Crystal record: LaMn3As3 (P63/mmc)

The starting structure is that of LaZn3P3 (P63/mmc), with Zn replaced by Mn, and P replaced by As.

Method
VASP relaxed the atoms and the lattice in PBE, with PBE PAW potentials (Mn_pv, As, La), a 520 eV cutoff, Gaussian smearing of 0.1 eV and 7×7×2 k-points along the computed cell's own vectors. The spins are collinear and spin–orbit coupling is left out, so no moment has an orbital part. An atom's moment is the part within a sphere round it, so the atoms' moments needn't add up to the cell's. In a test, such moments on V to Ni lay typically 0.2 to 0.4 μB from measured ordered moments. In a test, a search of spin orders like the one below ended with antiparallel spins for three in four known antiferromagnets, and with parallel ones for seven in eight ferromagnets.

Computing times, on virtual CPUs of a shared server
Method | k-points | Work | Runs | Total CPU time
PBE (VASP) | 7×7×2 | 1 cell of 14 atoms, relaxed | 11 | 8.4 h
A total includes any relaxation, mostly from another method's geometry, and further runs for band edges, spin states, other properties or references, whose cells and meshes can differ.

The PBE formation energy is against the pure elements, each relaxed by the same method, and has no fitted corrections. In a test on known compounds, such values lay typically 0.05 eV per atom from measured enthalpies, and over 0.18 in one case of ten. It doesn't show whether the crystal is stable against other compounds.

Structure
The crystal is hexagonal (P63/mmc). Its 14-atom cell in JSON:
{"lattice_angstrom": [[4.2798, 0.0, 0.0], [-2.1399, 3.7064, 0.0], [0.0, 0.0, 19.5474]], "species": ["Mn", "Mn", "Mn", "Mn", "Mn", "Mn", "As", "As", "As", "As", "As", "As", "La", "La"], "fractional": [[0.6667, 0.3333, 0.25], [0.3333, 0.6667, 0.75], [0.6667, 0.3333, 0.6279], [0.3333, 0.6667, 0.3721], [0.3333, 0.6667, 0.1279], [0.6667, 0.3333, 0.8721], [0.6667, 0.3333, 0.0972], [0.3333, 0.6667, 0.9028], [0.3333, 0.6667, 0.5972], [0.6667, 0.3333, 0.4028], [0.6667, 0.3333, 0.75], [0.3333, 0.6667, 0.25], [0.0, 0.0, 0.5], [0.0, 0.0, 0.0]]}

Spin moments in μB, in the same order of atoms:
PBE: 3.76 −3.76 3.71 −3.71 −3.71 3.71 0.03 −0.03 −0.03 0.03 0.04 −0.04 0.00 0.00

Results
Property | Method and value
Net spin moment of the 14-atom cell | PBE gives 0.00 μB
Formation energy | PBE gives −0.390 eV/atom
Volume | PBE gives 22.15 Å³ per atom

In PBE the state given has antiparallel spins that cancel, and no gap or one of under 0.1 eV. Its spins started with sizes of 4 μB on Mn. The crystal was first relaxed from a start with parallel spins, and two other patterns of signs were then tried at that geometry. The lower lay 79 meV per atom of Mn below the first state, so it was relaxed in its turn and is the one given. The first had parallel spins, with a net moment of 19.38 μB for this cell. An order that wasn't tried may lie lower. The relaxation kept the symmetry of the atoms and their starting spins. Any distortions of under 0.02 Å were then averaged out.